Relaxed structures: Ge3Si3N8

In Ge3Si3N8, every Ge atom was replaced by Zr or Hf. Each began in the structure of Ge3Si3N8, and the atoms and the lattice relaxed within its symmetry.

Zr3Si3N8 (R3), held on the lattice of Ge3Si3N8, relaxed in PBEsol (Quantum ESPRESSO):
{"group": "R3", "cell": {"a": 9.375, "c": 5.756}, "sites": [["N", "3a", 0, 0, 0.0765], ["N", "3a", 0, 0, 0.5024], ["N", "9b", 0.0085, 0.4977, 0.9575], ["N", "9b", 0.0233, 0.547, 0.5178], ["Si", "9b", 0.1589, 0.6998, 0.067], ["Zr", "9b", 0.1751, 0.4513, 0.598]]}
